Relaxed structures: Cd6Zn2Se5Te3

In Cd6Zn2Se5Te3, one Se atom in 15 (site 2 of 5) was replaced by P, As or Sb. All runs used one cell of 48 atoms, in which the atoms and the lattice relaxed.

P substituting for Se (site 2 of 5) in Cd6Zn2Se5Te3 (P3m1), 1 in 15, relaxed in r2SCAN:
{"group": "P31m", "cell": {"a": 7.518, "c": 28.824}, "sites": [["Cd", "1a", 0, 0, 0.2454], ["Cd", "1a", 0, 0, 0.5], ["Cd", "1a", 0, 0, 0.7638], ["Cd", "1a", 0, 0, 0.9955], ["Cd", "2b", "1/3", "2/3", 0.2406], ["Cd", "2b", "1/3", "2/3", 0.5019], ["Cd", "2b", "1/3", "2/3", 0.7636], ["Cd", "2b", "1/3", "2/3", 0.9953], ["Cd", "3c", 0, 0.3161, 0.3582], ["Cd", "3c", 0, 0.3317, 0.6409], ["P", "1a", 0, 0, 0.332], ["Se", "1a", 0, 0, 0.8557], ["Se", "2b", "1/3", "2/3", 0.3328], ["Se", "2b", "1/3", "2/3", 0.8556], ["Se", "3c", 0, 0.332, 0.2093], ["Se", "3c", 0, 0.333, 0.7322], ["Se", "3c", 0, 0.3333, 0.9639], ["Te", "1a", 0, 0, 0.0934], ["Te", "1a", 0, 0, 0.5984], ["Te", "2b", "1/3", "2/3", 0.0933], ["Te", "2b", "1/3", "2/3", 0.5997], ["Te", "3c", 0, 0.3356, 0.4599], ["Zn", "3c", 0, 0.3334, 0.8791], ["Zn", "3c", 0, 0.3335, 0.1249]]}

P substituting for Se (site 2 of 5) in Cd6Zn2Se5Te3 (P3m1), 1 in 15, relaxed in PBEsol:
{"group": "P31m", "cell": {"a": 7.451, "c": 28.566}, "sites": [["Cd", "1a", 0, 0, 0.2457], ["Cd", "1a", 0, 0, 0.4998], ["Cd", "1a", 0, 0, 0.7636], ["Cd", "1a", 0, 0, 0.9956], ["Cd", "2b", "1/3", "2/3", 0.2411], ["Cd", "2b", "1/3", "2/3", 0.5018], ["Cd", "2b", "1/3", "2/3", 0.7633], ["Cd", "2b", "1/3", "2/3", 0.9955], ["Cd", "3c", 0, 0.3165, 0.3586], ["Cd", "3c", 0, 0.3314, 0.6406], ["P", "1a", 0, 0, 0.3324], ["Se", "1a", 0, 0, 0.8556], ["Se", "2b", "1/3", "2/3", 0.3332], ["Se", "2b", "1/3", "2/3", 0.8554], ["Se", "3c", 0, 0.3317, 0.2097], ["Se", "3c", 0, 0.333, 0.7319], ["Se", "3c", 0, 0.3333, 0.964], ["Te", "1a", 0, 0, 0.0935], ["Te", "1a", 0, 0, 0.5979], ["Te", "2b", "1/3", "2/3", 0.0934], ["Te", "2b", "1/3", "2/3", 0.5994], ["Te", "3c", 0, 0.3358, 0.4597], ["Zn", "3c", 0, 0.3334, 0.8787], ["Zn", "3c", 0, 0.3336, 0.125]]}

As substituting for Se (site 2 of 5) in Cd6Zn2Se5Te3 (P3m1), 1 in 15, relaxed in r2SCAN:
{"group": "P31m", "cell": {"a": 7.53, "c": 28.861}, "sites": [["As", "1a", 0, 0, 0.668], ["Cd", "1a", 0, 0, 0.0048], ["Cd", "1a", 0, 0, 0.2359], ["Cd", "1a", 0, 0, 0.5002], ["Cd", "1a", 0, 0, 0.7572], ["Cd", "2b", "1/3", "2/3", 0.0052], ["Cd", "2b", "1/3", "2/3", 0.2364], ["Cd", "2b", "1/3", "2/3", 0.4967], ["Cd", "2b", "1/3", "2/3", 0.7602], ["Cd", "3c", 0, 0.6697, 0.3587], ["Cd", "3c", 0, 0.6752, 0.6402], ["Se", "1a", 0, 0, 0.1442], ["Se", "2b", "1/3", "2/3", 0.1445], ["Se", "2b", "1/3", "2/3", 0.6678], ["Se", "3c", 0, 0.6666, 0.7915], ["Se", "3c", 0, 0.6669, 0.0363], ["Se", "3c", 0, 0.6672, 0.2676], ["Te", "1a", 0, 0, 0.4017], ["Te", "1a", 0, 0, 0.9069], ["Te", "2b", "1/3", "2/3", 0.3993], ["Te", "2b", "1/3", "2/3", 0.9074], ["Te", "3c", 0, 0.6627, 0.539], ["Zn", "3c", 0, 0.6659, 0.876], ["Zn", "3c", 0, 0.6666, 0.121]]}

As substituting for Se (site 2 of 5) in Cd6Zn2Se5Te3 (P3m1), 1 in 15, relaxed in PBEsol:
{"group": "P31m", "cell": {"a": 7.463, "c": 28.607}, "sites": [["As", "1a", 0, 0, 0.3324], ["Cd", "1a", 0, 0, 0.243], ["Cd", "1a", 0, 0, 0.4996], ["Cd", "1a", 0, 0, 0.7639], ["Cd", "1a", 0, 0, 0.9953], ["Cd", "2b", "1/3", "2/3", 0.2401], ["Cd", "2b", "1/3", "2/3", 0.5033], ["Cd", "2b", "1/3", "2/3", 0.7634], ["Cd", "2b", "1/3", "2/3", 0.9949], ["Cd", "3c", 0, 0.3255, 0.3602], ["Cd", "3c", 0, 0.33, 0.6411], ["Se", "1a", 0, 0, 0.8557], ["Se", "2b", "1/3", "2/3", 0.3325], ["Se", "2b", "1/3", "2/3", 0.8554], ["Se", "3c", 0, 0.3327, 0.7323], ["Se", "3c", 0, 0.3331, 0.9638], ["Se", "3c", 0, 0.3332, 0.2088], ["Te", "1a", 0, 0, 0.0931], ["Te", "1a", 0, 0, 0.5979], ["Te", "2b", "1/3", "2/3", 0.0926], ["Te", "2b", "1/3", "2/3", 0.6006], ["Te", "3c", 0, 0.3377, 0.4609], ["Zn", "3c", 0, 0.3335, 0.8786], ["Zn", "3c", 0, 0.3342, 0.124]]}

Sb substituting for Se (site 2 of 5) in Cd6Zn2Se5Te3 (P3m1), 1 in 15, spin-polarized, relaxed in r2SCAN:
{"group": "P31m", "cell": {"a": 7.555, "c": 28.932}, "sites": [["Cd", "1a", 0, 0, 0.2373], ["Cd", "1a", 0, 0, 0.4994], ["Cd", "1a", 0, 0, 0.7644], ["Cd", "1a", 0, 0, 0.9946], ["Cd", "2b", "1/3", "2/3", 0.2382], ["Cd", "2b", "1/3", "2/3", 0.5061], ["Cd", "2b", "1/3", "2/3", 0.7636], ["Cd", "2b", "1/3", "2/3", 0.9935], ["Cd", "3c", 0, 0.6573, 0.3637], ["Cd", "3c", 0, 0.6725, 0.642], ["Sb", "1a", 0, 0, 0.332], ["Se", "1a", 0, 0, 0.8558], ["Se", "2b", "1/3", "2/3", 0.3313], ["Se", "2b", "1/3", "2/3", 0.8553], ["Se", "3c", 0, 0.6637, 0.2066], ["Se", "3c", 0, 0.6672, 0.9631], ["Se", "3c", 0, 0.6677, 0.733], ["Te", "1a", 0, 0, 0.0923], ["Te", "1a", 0, 0, 0.5982], ["Te", "2b", "1/3", "2/3", 0.0911], ["Te", "2b", "1/3", "2/3", 0.6028], ["Te", "3c", 0, 0.659, 0.4632], ["Zn", "3c", 0, 0.6645, 0.122], ["Zn", "3c", 0, 0.6666, 0.8786]]}

Sb substituting for Se (site 2 of 5) in Cd6Zn2Se5Te3 (P3m1), 1 in 15, spin-polarized, relaxed in PBEsol:
{"group": "P31m", "cell": {"a": 7.485, "c": 28.686}, "sites": [["Cd", "1a", 0, 0, 0.238], ["Cd", "1a", 0, 0, 0.4985], ["Cd", "1a", 0, 0, 0.7644], ["Cd", "1a", 0, 0, 0.9948], ["Cd", "2b", "1/3", "2/3", 0.2386], ["Cd", "2b", "1/3", "2/3", 0.5063], ["Cd", "2b", "1/3", "2/3", 0.7634], ["Cd", "2b", "1/3", "2/3", 0.9937], ["Cd", "3c", 0, 0.3265, 0.6419], ["Cd", "3c", 0, 0.3429, 0.3634], ["Sb", "1a", 0, 0, 0.3327], ["Se", "1a", 0, 0, 0.8558], ["Se", "2b", "1/3", "2/3", 0.3314], ["Se", "2b", "1/3", "2/3", 0.8552], ["Se", "3c", 0, 0.3321, 0.7328], ["Se", "3c", 0, 0.3328, 0.9632], ["Se", "3c", 0, 0.3358, 0.2069], ["Te", "1a", 0, 0, 0.0924], ["Te", "1a", 0, 0, 0.5974], ["Te", "2b", "1/3", "2/3", 0.0912], ["Te", "2b", "1/3", "2/3", 0.6029], ["Te", "3c", 0, 0.3421, 0.4632], ["Zn", "3c", 0, 0.3335, 0.8783], ["Zn", "3c", 0, 0.3355, 0.1222]]}
